Computed properties of Pt4S3SeTe4 (P3m1)

Pt4S3SeTe4 was derived from Mo4S3SeTe4 (P3m1; itself made from MoTe2 by substitution) by replacing Mo by Pt.

The geometry is from r2SCAN+rVV10 (VASP, 450 eV cutoff) under symmetry constraints. Values from rev-vdW-DF2 (VASP) and vdW-DF2 (VASP) follow a separate relaxation.

Computing times, on virtual CPUs of a shared AMD EPYC server
Method | k-points | One run
r2SCAN+rVV10 (VASP) | 11×11×1 | 4.8 min on 16 CPUs
rev-vdW-DF2 (VASP) | 11×11×1 | 3.5 min on 16 CPUs
vdW-DF2 (VASP) | 11×11×1 | 5 min on 8 CPUs
r2SCAN (VASP) | 11×11×1 | 36 min on 2 CPUs
MN12-SX (VASP) | 6×6×1 | 16 min on 16 CPUs
HSE06 (VASP) | 6×6×1 | 9.4 min on 16 CPUs
One run is the wall time to compute the 12-atom cell from scratch, at fixed geometry with those k-points, plus any analysis of its bands, orbitals and charges, which differs between methods.

The cell's proportions changed by 27% as it relaxed. A machine-learned potential finds that this structure, once disturbed, distorts and gains at least 155 meV per atom. The formation energy's elemental references include the S8 molecule. vdW-DF2 is the second nonlocal van der Waals functional, made for molecules. The density of states is a broadened average over interpolated bands, and can be 20% or more from the value at the Fermi level itself.

The crystal is trigonal (P3m1). Its primitive cell in POSCAR format:
Pt4S3SeTe4
1.0
-1.8352 -3.1787 0
3.6705 0 0
0 0 22.9076
S Se Pt Te
3 1 4 4
Direct
0.3333 0.6667 0.3123
0.3333 0.6667 0.8188
0.3333 0.6667 0.9315
0.3333 0.6667 0.4329
0.3333 0.6667 0.1244
0.6667 0.3333 0.3711
0.3333 0.6667 0.6281
0.6667 0.3333 0.8759
0.6667 0.3333 0.0516
0.6667 0.3333 0.1969
0.6667 0.3333 0.5553
0.6667 0.3333 0.701

Method | Formation energy (eV/atom) | Volume per atom (Å³) | Density of states within 0.4 eV of E_F (states/eV per atom)
r2SCAN+rVV10 | −0.008 | 22.27 | 0.50
rev-vdW-DF2 | −0.016 | 22.01 | 0.58
vdW-DF2 | 0.028 | 25.79 | 0.69

It has no band gap in r2SCAN+rVV10, and the states at the Fermi level are mainly Pt d, S p and Te p. With 15×15×2 k-points in place of 11×11×1, r2SCAN+rVV10 gives a density of states within 0.4 eV of E_F of 0.55 states/eV per atom.